Relaxed structures: RuIr2NiAl4

Films of RuIr2NiAl4 with (10-10) faces were cut to different thicknesses. Each has the bulk's composition, and bare surfaces. Indices refer to the conventional cell of the ordered crystal (R-3m). On the cubic axes of the simpler crystal in which Ni and Ru aren't told apart, (10-10) is of the type {211}. The in-plane lattice was held at the bulk's, and all atoms relaxed.

The (10-10) surface of RuIr2NiAl4 (R-3m), 3.6 Å film, relaxed in PBEsol:
24
Lattice="4.1891 0 0 0 20.4513 0 0 0 15.4186" pbc="T T F"
Al 2.095 14.522 6.322
Al 2.095 19.585 6.339
Ru 2.095 17.073 6.422
Al 2.095 4.182 6.484
Ir 2.095 1.683 6.714
Al 2.095 9.487 6.672
Ni 2.095 7.062 6.838
Ir 2.095 12.1 6.795
Al 0 16.162 7.584
Ir 0 18.723 7.632
Al 0 0.785 7.71
Ru 0 3.409 7.709
Al 0 6.032 7.709
Ni 0 13.634 7.709
Ir 0 8.545 7.787
Al 0 11.106 7.834
Ir 2.095 15.168 8.623
Ni 2.095 20.207 8.581
Ir 2.095 5.134 8.704
Al 2.095 17.781 8.747
Al 2.095 2.635 8.934
Ru 2.095 10.195 8.996
Al 2.095 7.683 9.08
Al 2.095 12.746 9.097

The (10-10) surface of RuIr2NiAl4 (R-3m), 4.8 Å film, relaxed in PBEsol:
32
Lattice="4.1891 0 0 0 20.4513 0 0 0 16.6279" pbc="T T F"
Ir 2.095 1.826 6.517
Al 2.095 4.394 6.486
Al 2.095 19.708 6.51
Al 2.095 14.575 6.557
Ru 2.095 17.14 6.613
Al 2.095 9.509 6.735
Ir 2.095 12.097 6.795
Ni 2.095 7.065 6.932
Al 0 5.958 7.379
Al 0 0.846 7.505
Ru 0 3.443 7.476
Al 0 16.204 7.639
Ir 0 8.505 7.728
Al 0 11.123 7.722
Ni 0 13.69 7.712
Ir 0 18.808 7.671
Al 2.095 2.511 8.905
Ir 2.095 5.129 8.9
Ni 2.095 20.395 8.916
Ir 2.095 15.277 8.957
Al 2.095 17.881 8.989
Al 2.095 12.788 9.123
Al 2.095 7.676 9.249
Ru 2.095 10.191 9.152
Ni 0 6.569 9.696
Ir 0 1.537 9.833
Al 0 4.125 9.893
Ru 0 16.945 10.015
Al 0 9.24 10.142
Ir 0 11.808 10.111
Al 0 14.377 10.117
Al 0 19.511 10.071

The (10-10) surface of RuIr2NiAl4 (R-3m), 6.0 Å film, relaxed in PBEsol:
40
Lattice="4.1891 0 0 0 20.4513 0 0 0 17.8372" pbc="T T F"
Al 2.095 4.329 6.506
Al 2.095 9.471 6.536
Al 2.095 14.583 6.529
Al 2.095 19.69 6.544
Ir 2.095 1.788 6.635
Ru 2.095 17.12 6.628
Ni 2.095 6.964 6.727
Ir 2.095 12.086 6.662
Ru 0 3.465 7.611
Al 0 6.005 7.578
Ir 0 8.535 7.608
Al 0 0.876 7.669
Al 0 11.15 7.696
Ni 0 13.711 7.728
Al 0 16.232 7.721
Ir 0 18.829 7.728
Ni 2.095 0 8.919
Al 2.095 2.569 8.916
Ir 2.095 5.189 8.876
Al 2.095 7.704 8.9
Ru 2.095 10.226 8.919
Al 2.095 12.747 8.937
Al 2.095 17.883 8.921
Ir 2.095 15.262 8.961
Ir 0 1.623 10.109
Al 0 4.22 10.116
Ni 0 6.741 10.109
Al 0 9.301 10.141
Ir 0 11.916 10.229
Ru 0 16.986 10.226
Al 0 19.575 10.168
Al 0 14.447 10.259
Ni 2.095 13.488 11.11
Ru 2.095 3.331 11.209
Ir 2.095 8.365 11.175
Ir 2.095 18.663 11.202
Al 2.095 0.762 11.293
Al 2.095 5.868 11.308
Al 2.095 10.981 11.301
Al 2.095 16.122 11.331
